Relaxed structures: CsRbSn2Br6

In CsRbSn2Br6, every Br atom was replaced by Cl or I. Each began in the structure of CsRbSn2Br6, and the atoms and the lattice relaxed within its symmetry.

CsRbSn2I6 (P4/mmm), unstable to distortion according to a learned potential, relaxed in PBE (VASP):
{"group": "P4/mmm", "cell": {"a": 6.293, "c": 12.584}, "sites": [["Cs", "1c", 0.5, 0.5, 0], ["I", "1a", 0, 0, 0], ["I", "1b", 0, 0, 0.5], ["I", "4i", 0, 0.5, 0.2541], ["Rb", "1d", 0.5, 0.5, 0.5], ["Sn", "2g", 0, 0, 0.2507]]}

CsRbSn2Cl6 (P4/mmm), held on the lattice of CsRbSn2Br6, relaxed in PBE (VASP):
{"group": "P4/mmm", "cell": {"a": 5.896, "c": 11.793}, "sites": [["Cl", "1a", 0, 0, 0], ["Cl", "1b", 0, 0, 0.5], ["Cl", "4i", 0, 0.5, 0.2564], ["Cs", "1c", 0.5, 0.5, 0], ["Rb", "1d", 0.5, 0.5, 0.5], ["Sn", "2g", 0, 0, 0.2533]]}
